Computed properties of YTi2Ir2 (I4/mmm)

This crystal was built from YTa2Ir2 (I4/mmm) by replacing Ta by Ti.

The geometry is from r2SCAN (our DFT code, 500 eV cutoff) under symmetry constraints. Values from PBEsol (our DFT code) follow a separate relaxation.

Computing times, on virtual CPUs of a shared AMD EPYC server
Method | k-points | One run
r2SCAN (our DFT code) | 9×9×9 | 36 s on 1 CPU
PBEsol (our DFT code) | 9×9×9 | 21 s on 1 CPU
rMS-RPBEl (VASP) | 9×9×9 | not given
HSE06 (our DFT code) | 7×7×7 | 42 s on 4 CPUs
PBEsol+DMFT (w2dynamics) | 10×10×10 | not given
One run is the wall time to compute the 5-atom cell from scratch, at fixed geometry with those k-points, plus any analysis of its bands, orbitals and charges, which differs between methods. DMFT's k-points and times are for primitive cells, which can have fewer atoms, and one run covers its bands and all the iterations of its loop.

The plasma energy is the unscreened one, from the bands' slopes on the Fermi surface, which was sampled on a fine grid of its own, and not on the k-mesh. It is not the plasmon's energy, which is shifted by transitions between bands. Among metals that have been measured, Drude fits to optical data mostly come within 10% of such values for simple and noble metals. They are up to about 40% lower for transition metals and their compounds, and lower still for strongly correlated ones. The mean over directions is a root mean square. Spin-orbit coupling can matter with Ir: in tests on metals with 5d elements, it lowered the plasma energy by 5% typically and 17% at most. The resistivity is only the part that phonons cause in a perfect, ordered crystal, by the Boltzmann equation with harmonic phonons and no thermal expansion. In tests, half of 74 compounds measured 1.1 to 2 times r2SCAN's value, or 1.2 to 2.1 times PBEsol's, in part from their defects. A quarter measured more, carbides often several times as much, and a few about a third less than was computed. Spin-orbit coupling is left out, and can matter with Ir: in tests with Ta, W, Re, Ir and Pt, leaving it out put the resistivity 4 to 36% low. The mean over directions is the inverse of the mean conductivity, and is near a polycrystal's value.

The crystal is tetragonal (I4/mmm). Its primitive cell in extended XYZ format, in Å:
5
Lattice="-4.2312 0 0 0 4.2312 0 2.1156 -2.1156 -5.3586" pbc="T T T"
Y 0 0 0
Ti -2.116 0 -2.679
Ti 0 2.116 -2.679
Ir -2.116 2.116 -1.281
Ir 0 0 -4.078

Property | r2SCAN | PBEsol
Formation energy (eV/atom) | −0.915 | −0.780
Volume per atom (Å³) | 19.19 | 18.76
Resistivity from phonons at 300 K (mean over directions), in μΩ cm | 49.9 | 47.1
Drude plasma energy (mean over directions), in eV | 3.06 | 3.13

It has no band gap in r2SCAN. It has none in HSE06 either. Dynamical mean-field theory (PBEsol+DMFT in w2dynamics; U = 3.7 eV and J = 0.57 eV on Ti d) describes the paramagnet at 600 K. Such results depend on U and J. The paramagnet is a Fermi liquid. It has a mass enhancement of 1.1 and no large unscreened d moment.

At 0 K, r2SCAN finds no imaginary vibration in a supercell of 135 atoms.